Computed properties of Ti3Pd3Si2Ge (P-6)

This crystal was built from TiPdGe (P-62m) by replacing 66.7% of the Ge by Si in an ordered pattern.

Method
We optimised the atoms and lattice with plane-wave r2SCAN in VASP, keeping the symmetry. We then ran RPA@r2SCAN (VASP) on the result. For comparison we relaxed it with PBEsol (VASP).

Computing times, on virtual CPUs of a shared Intel Xeon server
Method | k-points | One run
r2SCAN (VASP) | 5×5×8 | not given
r2SCAN (GPAW) | 5×5×8 | 7 min on 8 CPUs
PBEsol (VASP) | 5×5×8 | not given
LAK (VASP) | 5×5×8 | not given
mBEEF (VASP) | 5×5×8 | not given
RPA@r2SCAN (VASP) | n/a | not given
One run is the wall time to compute the 9-atom cell from scratch, at fixed geometry with those k-points, plus any analysis of its bands, orbitals and charges, which differs between methods. The RPA's time for a cell covers about twenty starts of its program, on the primitive cell and several k-meshes, which count as one run.

The RPA's numerical error is about 5 meV per atom in a crystal with a clear gap and 15 in one without, or at times three times that, so it doesn't resolve smaller differences. The density of states is a broadened average over interpolated bands, and can be 20% or more from the value at the Fermi level itself.

Structure
data_Ti3Pd3Si2Ge
_symmetry_space_group_name_H-M 'P-6'
_symmetry_Int_Tables_number 174
_cell_length_a 6.488
_cell_length_b 6.488
_cell_length_c 3.709
_cell_angle_alpha 90
_cell_angle_beta 90
_cell_angle_gamma 120
loop_
_atom_site_label
_atom_site_fract_x
_atom_site_fract_y
_atom_site_fract_z
Ti1 0.0042 0.4148 0
Si1 0 0 0
Si2 0.3333 0.6667 0.5
Ge1 0.6667 0.3333 0.5
Pd1 0.2498 0.2593 0.5

Stability
At 0 K, the machine-learned potential PET-MAD-S 1.6 finds no imaginary vibration in a supercell of 72 atoms. Its r2SCAN energy of mixing from TiPdGe and TiPdSi in the P-62m structure is −6 meV/atom. In RPA@r2SCAN (VASP), at the r2SCAN geometry, this crystal's energy of mixing from TiPdGe and TiPdSi in the P-62m structure is 0.5 meV/atom.

Properties
Property | Method and value
Formation energy (eV/atom) | r2SCAN gives −0.806, PBEsol gives −0.849, RPA@r2SCAN gives −0.774
Volume per atom (Å³) | r2SCAN gives 15.02, PBEsol gives 14.73
Density of states within 0.4 eV of E_F (states/eV per atom) | r2SCAN gives 0.58, PBEsol gives 0.64

It has no band gap in r2SCAN, and the states at the Fermi level are mainly Ti d and Pd d.